Relaxed structures from a DFT study of P on Ce's site in CeO2 (Fm-3m)

They can include metastable forms and reference structures, such as a clean host or a free molecule. Learned potentials proposed many of the starting structures, and made any amorphous part.

A periodic cell (Ce19O40P, charge +1), relaxed in r2SCAN:
60
Lattice="-2.7188 5.4377 8.1565 8.1565 5.4377 2.7188 -8.1565 5.4377 -2.7188" pbc="T T T"
O -7.23 6.331 -1.82
O -4.239 6.801 -1.342
Ce -2.775 8.112 -0.079
P 0.001 0.006 0.002
Ce -5.434 5.355 0.01
Ce 0 5.44 0.003
Ce -2.7 2.726 0.074
O -0.897 9.986 0.922
O -6.796 6.836 1.21
O 1.306 3.85 1.346
O -4.083 4.05 1.329
O -1.349 7.025 1.305
O 3.965 4.099 1.366
O -1.358 4.265 1.405
O 1.405 6.61 1.359
O -4.099 6.767 1.416
O -3.929 9.478 1.361
O 1.656 9.202 1.615
Ce 2.735 5.392 2.731
Ce -2.727 5.484 2.734
Ce -5.439 8.158 2.721
Ce 0.07 8.151 2.696
Ce -2.728 10.96 2.723
Ce -0.078 2.767 2.778
O -1.375 9.512 3.917
O -1.361 6.78 3.965
O 1.416 4.111 4.101
O 3.995 6.748 4.063
O 1.328 6.83 4.082
O -6.946 9.48 4.079
O -4.133 9.548 4.059
O -4.045 12.267 4.075
O -1.342 4.072 4.242
O -4.078 6.834 4.227
O 1.343 9.566 4.161
O -1.355 12.216 4.194
O 6.542 7.113 4.375
O -9.977 9.984 4.519
Ce 0.011 5.52 5.433
Ce -2.64 8.2 5.378
Ce 2.721 8.158 5.438
Ce -5.451 10.831 5.426
Ce 0.015 10.923 5.424
Ce -2.788 13.589 5.462
O -1.102 7.113 6.502
O 4.096 9.567 6.716
O 1.383 12.204 6.744
O 1.444 6.748 6.813
O -4.021 9.288 6.81
O -6.682 9.537 6.793
O 1.365 9.485 6.827
O -1.359 9.704 6.752
O -4.12 12.046 6.798
O -1.369 12.46 6.852
O -3.641 6.332 7.259
Ce -0.017 8.163 8.088
Ce 2.715 10.79 8.149
Ce 0.058 13.549 8.234
O 3.784 9.201 9.26
O 1.522 12.242 9.499

A periodic cell (Ce19O40P, charge -1), relaxed in r2SCAN:
60
Lattice="-2.7188 5.4377 8.1565 8.1565 5.4377 2.7188 -8.1565 5.4377 -2.7188" pbc="T T T"
O -4.012 4.093 -1.325
O -6.671 6.907 -1.24
Ce -5.467 5.45 -0.016
Ce 0.017 5.458 0.012
Ce -2.695 2.727 0.102
Ce -2.752 8.11 0.086
O -1.339 6.765 1.328
O -4.057 4.052 1.407
O -1.346 4.128 1.362
O 1.361 4.105 1.366
O 4.105 4.081 1.368
O -6.797 6.824 1.423
O -4.083 6.786 1.406
O 1.416 6.762 1.362
O -4.143 9.499 1.356
O -1.529 9.362 1.524
O 1.494 9.395 1.458
Ce 0.018 2.697 2.693
Ce -2.715 5.433 2.734
Ce 2.72 5.425 2.732
Ce -5.467 8.171 2.746
Ce 0.011 8.205 2.691
Ce -2.7 10.87 2.699
O -1.391 6.784 4.009
O -9.878 9.958 4.026
O -1.353 4.047 4.087
O 1.359 4.117 4.094
O -4.118 6.821 4.11
O 1.335 6.841 4.082
O 4.014 6.775 4.074
O -6.93 9.513 4.099
O -4.107 9.533 4.081
O -1.33 9.524 4.134
O 1.364 9.56 4.114
O -1.336 12.203 4.119
O -4.031 12.254 4.06
O 6.657 6.925 4.189
Ce 0.017 5.529 5.41
Ce -2.638 8.19 5.419
Ce 2.713 8.156 5.44
Ce -2.706 13.547 5.378
Ce -5.424 10.863 5.453
Ce 0.013 10.91 5.458
O -1.094 7.096 6.605
O -3.674 6.425 6.758
O 1.473 6.765 6.811
O -4.049 9.367 6.807
O 1.368 9.51 6.806
O -1.364 9.694 6.826
O -6.746 12.217 6.812
O -4.055 12.189 6.764
O 1.355 12.228 6.848
O -1.343 12.459 6.817
O 4.073 9.527 6.864
Ce 2.678 10.866 8.114
Ce 0.008 8.152 8.196
Ce 0.035 13.615 8.264
O 1.502 12.251 9.533
O 4.109 9.512 9.673
P 5.179 10.615 10.253

A periodic cell (Ce19O40P, charge +1), relaxed in r2SCAN:
60
Lattice="-2.7188 5.4377 8.1565 8.1565 5.4377 2.7188 -8.1565 5.4377 -2.7188" pbc="T T T"
O -4.064 6.751 -1.355
O -6.708 6.882 -1.249
Ce -5.487 5.427 -0.007
Ce -2.823 8.023 -0.019
Ce -2.707 2.736 0.084
O -0.999 9.901 0.854
O 1.335 4.078 1.314
O 1.398 6.714 1.35
O -1.364 6.974 1.309
O -4.075 4.041 1.372
O 4.046 4.038 1.359
O -1.356 4.24 1.38
O -6.803 6.823 1.413
O -4.099 6.759 1.406
O -3.933 9.463 1.351
O 1.582 9.306 1.566
Ce 0.046 2.706 2.696
Ce -2.722 5.432 2.744
Ce 2.743 5.397 2.703
Ce -5.445 8.157 2.732
Ce 0.086 8.155 2.692
Ce -2.712 10.94 2.669
O -1.383 9.48 3.883
O 4.006 6.746 4.05
O -1.359 6.752 3.984
O -4.03 12.23 4.034
O 1.446 4.101 4.072
O 1.334 6.815 4.068
O -6.96 9.484 4.073
O -4.126 9.53 4.058
O 1.332 9.534 4.148
O -1.348 12.168 4.124
O -1.333 4.034 4.202
O -4.097 6.803 4.197
O 6.599 7.064 4.296
O -10.016 9.897 4.431
Ce -2.71 13.49 5.343
Ce 0.012 5.518 5.425
Ce 2.704 8.147 5.432
Ce -2.632 8.176 5.378
Ce -5.446 10.811 5.431
Ce 0.007 10.897 5.424
O -1.143 7.053 6.558
O -1.388 9.668 6.717
O -4.084 12.108 6.747
O 1.445 6.742 6.803
O -4.034 9.285 6.798
O -6.711 9.508 6.801
O 1.341 9.497 6.81
O 4.067 9.509 6.777
O 1.361 12.208 6.806
O -1.355 12.425 6.803
O -3.746 6.264 7.13
Ce 2.626 10.834 8.066
Ce -2.712 10.884 8.139
Ce -0.05 8.111 8.166
Ce 0.03 13.586 8.252
O 3.976 9.359 9.423
O 1.479 12.217 9.498
P 4.884 10.312 10.313

A periodic cell (Ce38O78P, charge +1), relaxed in r2SCAN:
117
Lattice="-8.1565 5.4377 8.1565 -8.1565 -8.1565 5.4377 8.1565 5.4377 8.1565" pbc="T T T"
O -0.907 -0.909 0.908
Ce -2.733 0.081 2.737
O -1.361 -1.355 3.935
O 1.347 1.354 3.907
O -4.062 -4.054 4.039
O -4.084 -1.32 4.084
O -4.091 1.393 4.095
O -1.366 1.366 4.196
Ce -5.419 -5.414 5.352
Ce -2.71 -2.705 5.414
Ce -5.443 0.019 5.444
Ce -0.006 -0.001 5.427
Ce 2.688 2.703 5.391
Ce -2.754 2.735 5.466
O -7.249 -7.244 6.342
O 1.357 1.36 6.725
O -6.792 -4.213 6.787
O -4.071 -4.066 6.752
O -6.79 -1.357 6.793
O -4.076 -1.358 6.794
O -1.363 -1.359 6.792
O -4.071 1.35 6.833
O -1.365 1.359 6.844
O -6.792 1.496 6.795
O -4.252 4.08 6.803
O -1.448 4.079 6.792
O 1.282 4.078 6.788
O 3.947 4.082 6.781
O -7.249 4.525 7.243
Ce -5.444 -2.737 8.139
Ce -0.006 2.721 8.146
Ce -8.236 -5.418 8.167
Ce -8.149 0.005 8.153
Ce -2.708 -0.011 8.171
Ce -5.42 2.697 8.233
O -9.531 -4.058 9.509
O -6.816 -4.091 9.51
O -4.092 -4.11 9.489
O -6.791 -1.412 9.509
O -4.083 -1.397 9.5
O -9.511 -1.292 9.512
O -6.786 1.237 9.517
O -4.062 1.336 9.544
O -1.337 1.36 9.524
O 1.378 1.36 9.492
O -9.5 1.524 9.507
O -3.944 4.069 9.508
O -1.278 4.075 9.511
O 1.448 4.079 9.51
O 4.256 4.092 9.509
O -1.362 -1.364 9.647
O -6.507 3.791 9.784
Ce -2.735 -2.798 10.848
Ce -8.149 -2.715 10.869
Ce -10.841 0.042 10.855
Ce -5.399 -0.038 10.886
Ce 0.082 0.016 10.853
Ce -8.074 2.704 10.887
Ce -2.685 2.677 10.887
Ce 2.756 2.756 10.856
Ce -5.419 5.358 10.881
Ce 0.009 5.431 10.87
O -9.433 -1.357 12.229
O -6.708 -1.361 12.231
O -3.901 -1.372 12.23
O -12.101 -1.348 12.233
O -1.343 1.196 12.234
O -9.493 1.361 12.218
O -6.778 1.36 12.249
O 1.37 1.481 12.224
O -4.078 4.047 12.225
O -1.355 4.012 12.229
O 1.366 4.131 12.232
O -4.086 6.76 12.215
O -1.374 6.777 12.228
O 1.339 6.81 12.231
O -4.07 1.345 12.267
O -6.807 4.087 12.323
O -0.908 -1.81 12.678
Ce -10.878 -2.717 13.588
Ce -5.431 -2.718 13.589
Ce -8.16 -0.002 13.595
Ce -5.433 2.712 13.615
Ce 0.008 2.714 13.589
Ce -2.716 5.414 13.584
Ce -0.081 8.139 13.572
Ce -2.734 0.013 13.669
O -1.647 9.243 14.66
O -12.407 -1.36 14.935
O -9.603 -1.36 14.949
O -9.519 1.361 14.895
O -1.347 1.453 14.94
O -6.8 4.078 14.948
O -1.349 4.079 14.948
O -4.074 6.801 14.914
O -6.875 -1.359 14.952
O -4.209 -1.362 14.959
O -6.799 1.359 15.015
O -4.074 1.355 14.982
O -4.076 4.08 14.95
O -1.345 6.705 14.957
O -1.647 -1.085 15.237
Ce -2.735 8.142 16.225
Ce -10.912 -0.013 16.274
Ce -5.467 0.015 16.349
Ce -8.162 2.719 16.312
Ce -2.717 2.746 16.315
Ce -5.434 5.447 16.283
O -9.524 1.355 17.545
O -6.808 4.071 17.573
O -4.068 6.813 17.631
O -4.086 1.399 17.683
O -4.079 4.113 17.672
O -6.81 1.364 17.829
Ce -5.42 2.801 19.013
O -6.507 4.367 20.112
P -8.156 2.719 21.746

A periodic cell (Ce38O78P, charge +1), relaxed in r2SCAN:
117
Lattice="-8.1565 5.4377 8.1565 -8.1565 -8.1565 5.4377 8.1565 5.4377 8.1565" pbc="T T T"
O -1 -0.996 0.837
Ce -2.713 0.092 2.727
O -1.36 -1.361 3.9
O -4.057 -4.057 4.057
O -4.074 -1.319 4.081
O 1.34 1.342 4.118
O -4.081 1.396 4.075
O -1.375 1.351 4.173
Ce -2.718 -2.72 5.407
Ce -5.422 0.014 5.441
Ce -0.007 0 5.437
Ce -2.74 2.74 5.445
Ce 2.677 2.7 5.414
Ce -5.456 -5.453 5.453
O -4.075 -4.077 6.776
O -6.809 -4.006 6.78
O -4.077 -1.358 6.777
O -1.37 -1.37 6.783
O -6.801 -1.275 6.79
O 1.345 1.349 6.809
O -4.072 1.356 6.823
O -1.369 1.358 6.832
O -6.804 1.508 6.762
O 4.027 4.047 6.765
O -4.268 4.08 6.798
O -1.427 4.07 6.787
O 1.318 4.075 6.788
O -6.69 -6.674 6.903
Ce -8.144 -5.449 8.135
Ce -5.467 -2.711 8.117
Ce -8.167 0.021 8.145
Ce -2.711 0.008 8.149
Ce 2.736 5.425 8.143
Ce -5.424 2.72 8.242
Ce 0.001 2.701 8.154
Ce -2.705 5.434 8.154
O -9.524 -4.054 9.511
O -6.797 -4.089 9.506
O -4.101 -4.073 9.482
O -6.815 -1.387 9.503
O -4.108 -1.366 9.481
O -9.522 -1.295 9.509
O -6.803 1.277 9.504
O -4.079 1.346 9.54
O -1.346 1.348 9.519
O 1.368 1.337 9.529
O -9.533 1.505 9.501
O -3.965 4.057 9.494
O -1.287 4.06 9.508
O 1.444 4.062 9.502
O 4.232 4.055 9.504
O -1.397 -1.382 9.611
O -6.564 3.874 9.73
Ce -2.825 -2.747 10.753
Ce 0.022 5.403 10.833
Ce -5.454 5.455 10.848
Ce -8.153 -2.722 10.856
Ce -10.852 0.015 10.889
Ce -5.424 -0.017 10.885
Ce 0.087 0.004 10.876
Ce -8.062 2.72 10.884
Ce -2.705 2.68 10.88
Ce 2.742 2.733 10.893
O -12.12 -1.368 12.23
O -9.44 -1.36 12.222
O -6.713 -1.369 12.226
O -3.932 -1.381 12.195
O -1.352 1.164 12.231
O -9.486 1.356 12.23
O -6.776 1.358 12.232
O 1.352 1.453 12.232
O -1.364 3.999 12.22
O -4.078 4.062 12.226
O 1.373 4.112 12.226
O -1.351 6.738 12.2
O -4.08 6.803 12.227
O 1.356 6.784 12.199
O -4.073 1.347 12.263
O -6.818 4.076 12.311
O -1.001 -1.87 12.575
Ce -0.024 8.046 13.481
Ce -8.145 -0.014 13.593
Ce -5.432 2.72 13.596
Ce 0.004 2.728 13.589
Ce -2.737 5.399 13.567
Ce -2.717 0.008 13.678
O -1.478 9.404 14.83
O -12.194 -1.378 14.932
O -9.506 -1.368 14.936
O -6.813 -1.375 14.932
O -4.158 -1.379 14.939
O -9.516 1.355 14.926
O -1.361 1.45 14.928
O -4.085 4.061 14.947
O -1.36 4.11 14.948
O -4.106 6.764 14.943
O -1.39 6.772 14.918
O -4.073 1.339 14.974
O -6.799 1.352 15.001
O -6.808 4.061 14.96
O -1.563 -1.135 15.176
O 0.845 9.875 15.298
P -0.559 10.319 15.743
Ce -10.892 -0.023 16.263
Ce -5.443 0.016 16.323
Ce -8.174 2.703 16.308
Ce -2.71 2.732 16.317
Ce -5.465 5.411 16.3
Ce -2.827 8.048 16.287
O -9.543 1.317 17.622
O -6.829 4.043 17.602
O -4.083 1.395 17.676
O -4.094 4.096 17.679
O -4.094 6.781 17.653
O -6.814 1.327 17.794
Ce -5.423 2.805 19.029
O -6.558 4.308 20.184

A periodic cell (Ce19O40P, charge +1), relaxed in HSE06:
60
Lattice="-2.7188 5.4377 8.1565 8.1565 5.4377 2.7188 -8.1565 5.4377 -2.7188" pbc="T T T"
P -8.155 5.437 -2.718
O -7.222 6.328 -1.821
O -4.254 6.83 -1.317
Ce -2.784 8.109 -0.081
Ce -5.435 5.344 0.018
Ce 0.002 5.438 0.001
Ce -2.699 2.733 0.068
O -0.897 9.986 0.935
O -6.796 6.852 1.185
O 1.287 3.802 1.337
O -4.098 4.025 1.305
O -1.337 7.074 1.286
O 3.954 4.129 1.37
O -1.369 4.315 1.412
O 1.412 6.562 1.37
O -4.102 6.745 1.45
O -3.902 9.463 1.361
O 1.684 9.155 1.652
Ce 2.744 5.383 2.737
Ce -2.735 5.493 2.744
Ce 0.068 8.143 2.701
Ce -5.437 8.158 2.719
Ce -2.736 10.973 2.721
Ce -0.081 2.769 2.785
O -1.401 9.485 3.901
O -1.369 6.749 3.954
O 1.449 4.133 4.104
O 3.973 6.731 4.058
O 1.306 6.853 4.099
O -6.971 9.463 4.078
O -4.166 9.57 4.055
O -4.023 12.29 4.059
O 1.34 9.584 4.186
O -1.348 12.186 4.204
O -1.317 4.047 4.256
O -4.078 6.853 4.253
O 6.508 7.16 4.401
O -9.976 9.983 4.506
Ce 0.019 5.534 5.436
Ce -2.636 8.205 5.374
Ce 2.72 8.157 5.439
Ce -5.461 10.822 5.421
Ce 0.018 10.932 5.414
Ce -2.785 13.582 5.457
O -1.067 7.159 6.475
O 4.099 9.585 6.691
O -1.349 9.752 6.746
O 1.385 12.183 6.709
O 1.466 6.73 6.818
O -4.004 9.242 6.82
O -6.671 9.566 6.788
O -4.128 12 6.788
O 1.381 9.462 6.852
O -1.381 12.512 6.871
O -3.648 6.328 7.259
Ce -0.019 8.171 8.091
Ce 2.718 10.78 8.138
Ce 0.066 13.547 8.239
O 3.756 9.155 9.226
O 1.538 12.267 9.475

A periodic cell (Ce19O40P, net moment 1 μB), relaxed in HSE06:
60
Lattice="-2.7188 5.4377 8.1565 8.1565 5.4377 2.7188 -8.1565 5.4377 -2.7188" pbc="T T T"
O -7.208 6.33 -1.838
O -4.259 6.829 -1.344
Ce -2.783 8.103 -0.074
P 0.002 0.002 0.001
Ce -5.42 5.341 0.015
Ce 0.001 5.44 0.001
Ce -2.697 2.727 0.074
O -0.878 9.989 0.948
O -6.822 6.815 1.128
O 1.276 3.795 1.305
O -4.094 4.001 1.311
O -1.296 7.081 1.276
O -3.836 9.499 1.326
O 3.937 4.123 1.36
O -1.365 4.318 1.423
O 1.426 6.558 1.367
O -4.023 6.682 1.371
O 1.691 9.155 1.646
Ce 2.752 5.393 2.736
Ce -2.736 5.484 2.748
Ce -5.437 8.16 2.719
Ce 0.074 8.15 2.7
Ce -2.732 10.974 2.734
Ce -0.073 2.773 2.785
O -1.363 6.753 3.939
O -1.379 9.485 3.899
O 1.382 4.196 4.034
O 3.974 6.727 4.075
O 1.31 6.876 4.095
O -7.038 9.498 4.111
O -4.1 9.632 4.123
O -4.027 12.313 4.063
O 1.353 9.588 4.185
O -1.355 12.191 4.219
O -1.339 4.047 4.258
O -4.051 6.815 4.312
O 6.515 7.16 4.409
O -9.995 9.986 4.494
Ce 0.015 5.536 5.423
Ce -2.645 8.21 5.374
Ce 2.72 8.157 5.439
Ce -5.468 10.83 5.421
Ce 0.019 10.921 5.41
Ce -2.791 13.588 5.459
O -1.075 7.16 6.466
O 4.085 9.587 6.692
O -1.352 9.755 6.736
O 1.466 6.726 6.802
O 1.377 9.438 6.846
O -6.654 9.561 6.798
O -4.142 11.996 6.791
O 1.306 12.119 6.788
O -3.993 9.234 6.853
O -1.42 12.518 6.881
O -3.661 6.33 7.277
Ce -0.02 8.164 8.085
Ce 2.703 10.778 8.143
Ce 0.066 13.541 8.231
O 3.749 9.156 9.232
O 1.542 12.267 9.503

A periodic cell (Ce19O40P, charge -1), relaxed in HSE06:
60
Lattice="-2.7188 5.4377 8.1565 8.1565 5.4377 2.7188 -8.1565 5.4377 -2.7188" pbc="T T T"
O -4.005 4.124 -1.318
O -6.642 6.921 -1.197
Ce -5.481 5.456 -0.019
Ce 0.017 5.458 0.013
Ce -2.702 2.747 0.12
Ce -2.75 8.11 0.102
O -1.329 6.78 1.321
O -4.152 9.487 1.35
O -4.055 4.038 1.405
O 1.353 4.088 1.372
O 4.092 4.1 1.367
O -1.348 4.152 1.353
O 1.418 6.737 1.369
O -6.803 6.843 1.441
O -4.074 6.775 1.387
O 1.525 9.349 1.492
O -1.557 9.35 1.563
Ce 0.015 2.701 2.693
Ce -2.705 5.434 2.733
Ce 2.713 5.416 2.736
Ce -5.466 8.166 2.743
Ce 0.003 8.211 2.695
Ce -2.707 10.872 2.698
O -9.892 9.974 3.932
O -1.393 6.763 4.01
O -1.347 4.023 4.057
O 1.358 4.139 4.095
O -4.121 6.84 4.079
O 3.987 6.762 4.075
O 1.314 6.855 4.098
O -6.936 9.486 4.106
O -4.118 9.554 4.077
O 1.356 9.578 4.125
O -1.334 12.182 4.129
O -4.015 12.272 4.055
O 6.614 6.969 4.223
O -1.338 9.506 4.152
Ce 0.019 5.538 5.421
Ce -2.633 8.19 5.425
Ce 2.71 8.151 5.446
Ce -2.695 13.539 5.368
Ce -5.422 10.867 5.459
Ce 0.009 10.905 5.461
O -1.064 7.143 6.593
O -3.677 6.4 6.682
O 1.489 6.747 6.817
O -4.039 9.329 6.807
O 1.378 9.498 6.818
O -1.359 9.734 6.837
O -4.048 12.148 6.752
O -6.743 12.239 6.812
O -1.335 12.498 6.823
O 4.077 9.539 6.85
O 1.364 12.196 6.854
Ce 2.688 10.861 8.102
Ce 0.007 8.159 8.215
Ce 0.056 13.596 8.289
O 1.508 12.274 9.526
O 4.094 9.47 9.651
P 5.176 10.602 10.222

A periodic cell (Ce19O40P, charge +1), relaxed in DD-RSH-CAM:
60
Lattice="-2.7188 5.4377 8.1565 8.1565 5.4377 2.7188 -8.1565 5.4377 -2.7188" pbc="T T T"
O -7.22 6.318 -1.829
O -4.271 6.875 -1.297
Ce -2.782 8.116 -0.088
P 0.002 0.002 0.001
Ce -5.438 5.34 0.024
Ce 0 5.439 0
Ce -2.7 2.742 0.065
O -0.887 9.998 0.934
O -6.792 6.878 1.152
O 1.279 3.76 1.326
O -4.113 4.003 1.283
O -1.324 7.117 1.279
O 3.953 4.172 1.373
O -1.377 4.351 1.409
O 1.408 6.527 1.379
O -3.871 9.437 1.365
O -4.106 6.723 1.476
O 1.696 9.135 1.673
Ce 2.747 5.377 2.741
Ce -2.74 5.501 2.745
Ce 0.064 8.135 2.703
Ce -5.437 8.157 2.72
Ce -2.741 10.973 2.719
Ce -0.088 2.761 2.784
O -1.421 9.44 3.884
O -1.371 6.705 3.954
O -4.001 12.312 4.042
O 1.476 4.154 4.106
O 3.952 6.706 4.058
O 1.284 6.874 4.115
O -7.003 9.437 4.073
O -4.194 9.592 4.051
O 1.338 9.609 4.206
O -1.347 12.144 4.205
O -1.298 4.001 4.273
O -4.082 6.877 4.285
O 6.486 7.179 4.414
O -9.985 9.995 4.508
Ce 0.025 5.536 5.439
Ce -2.629 8.198 5.374
Ce 2.72 8.158 5.438
Ce -5.462 10.814 5.416
Ce 0.023 10.938 5.412
Ce -2.783 13.573 5.458
O -1.045 7.179 6.462
O 4.1 9.61 6.671
O 1.388 12.16 6.682
O 1.487 6.706 6.82
O -3.996 9.198 6.832
O -6.671 9.609 6.786
O -1.34 9.787 6.75
O -4.126 11.964 6.779
O 1.397 9.44 6.875
O -1.392 12.554 6.878
O -3.647 6.319 7.267
Ce -0.018 8.179 8.094
Ce 2.72 10.778 8.135
Ce 0.065 13.554 8.246
O 3.744 9.137 9.205
O 1.556 12.313 9.456

A periodic cell (Ce19O40P, charge -1), relaxed in DD-RSH-CAM:
60
Lattice="-2.7188 5.4377 8.1565 8.1565 5.4377 2.7188 -8.1565 5.4377 -2.7188" pbc="T T T"
O -4 4.188 -1.322
O -6.633 6.886 -1.189
Ce -5.479 5.47 -0.031
Ce 0.022 5.46 0.021
Ce -2.717 2.769 0.135
Ce -2.751 8.122 0.121
O -1.33 6.826 1.323
O -4.052 3.994 1.41
O 1.348 4.039 1.365
O -1.352 4.204 1.352
O 4.087 4.162 1.377
O -4.067 6.741 1.382
O 1.417 6.688 1.376
O -6.807 6.893 1.445
O -4.158 9.438 1.357
O 1.543 9.303 1.517
O -1.57 9.381 1.579
Ce 0.019 2.697 2.695
Ce -2.703 5.442 2.742
Ce 2.707 5.405 2.747
Ce -0.006 8.22 2.689
Ce -2.71 10.872 2.7
Ce -5.47 8.17 2.751
O -9.918 10.001 3.872
O -1.347 3.974 4.037
O -1.392 6.722 4.011
O 1.361 4.19 4.086
O 3.982 6.713 4.083
O -4.122 6.892 4.071
O 1.308 6.903 4.108
O -6.952 9.435 4.092
O -4.124 9.605 4.083
O 1.36 9.627 4.135
O -1.345 12.133 4.143
O -4.02 12.33 4.051
O -1.332 9.461 4.161
O 6.603 7.017 4.253
Ce 0.021 5.545 5.414
Ce 2.706 8.144 5.448
Ce -2.635 8.182 5.43
Ce -2.678 13.531 5.354
Ce -5.42 10.874 5.463
Ce 0.015 10.895 5.457
O -3.686 6.346 6.639
O -1.057 7.173 6.589
O -4.032 12.094 6.747
O 1.491 6.691 6.804
O -4.034 9.263 6.826
O 1.387 9.446 6.825
O 4.079 9.588 6.84
O -1.356 9.775 6.833
O -6.732 12.306 6.801
O -1.327 12.551 6.833
O 1.371 12.14 6.851
Ce 2.674 10.853 8.086
Ce 0.004 8.152 8.231
Ce 0.076 13.576 8.303
O 1.51 12.328 9.524
O 4.107 9.433 9.642
P 5.172 10.583 10.194

A periodic cell (Ce19O40P, net moment 1 μB), relaxed in DD-RSH-CAM:
60
Lattice="-2.7188 5.4377 8.1565 8.1565 5.4377 2.7188 -8.1565 5.4377 -2.7188" pbc="T T T"
P -8.154 5.437 -2.718
O -7.206 6.317 -1.851
O -4.275 6.868 -1.331
Ce -2.785 8.104 -0.084
Ce -5.422 5.338 0.019
Ce 0.001 5.438 0
Ce -2.694 2.731 0.071
O -0.867 9.996 0.948
O -6.818 6.841 1.085
O 1.26 3.753 1.284
O -4.107 3.973 1.287
O -1.288 7.123 1.26
O -3.813 9.472 1.336
O 3.933 4.164 1.367
O -1.374 4.354 1.424
O 1.422 6.523 1.374
O -4.025 6.657 1.389
O 1.706 9.133 1.666
Ce 2.75 5.396 2.74
Ce 0.069 8.146 2.695
Ce -5.436 8.156 2.72
Ce -2.738 10.977 2.737
Ce -0.083 2.773 2.787
Ce -2.74 5.483 2.75
O -1.366 6.712 3.932
O -1.388 9.447 3.878
O 1.388 4.223 4.018
O -4.004 12.343 4.049
O 3.951 6.7 4.075
O 1.287 6.906 4.108
O -7.06 9.472 4.102
O -4.106 9.659 4.139
O 1.354 9.615 4.207
O -1.351 12.15 4.226
O -1.33 4.009 4.279
O -4.055 6.841 4.354
O 6.492 7.179 4.425
O -10.005 9.992 4.494
Ce 0.022 5.539 5.42
Ce -2.635 8.21 5.372
Ce 2.719 8.158 5.438
Ce -5.466 10.833 5.417
Ce 0.023 10.921 5.408
Ce -2.786 13.584 5.464
O -1.051 7.179 6.45
O 4.083 9.615 6.67
O -1.344 9.792 6.735
O 1.489 6.7 6.802
O -6.65 9.602 6.79
O -4.138 11.962 6.784
O 1.307 12.095 6.77
O -3.977 9.192 6.873
O 1.39 9.41 6.87
O -1.429 12.56 6.897
O -3.661 6.318 7.289
Ce -0.024 8.168 8.087
Ce 2.704 10.775 8.138
Ce 0.068 13.542 8.242
O 3.734 9.134 9.211
O 1.559 12.306 9.489
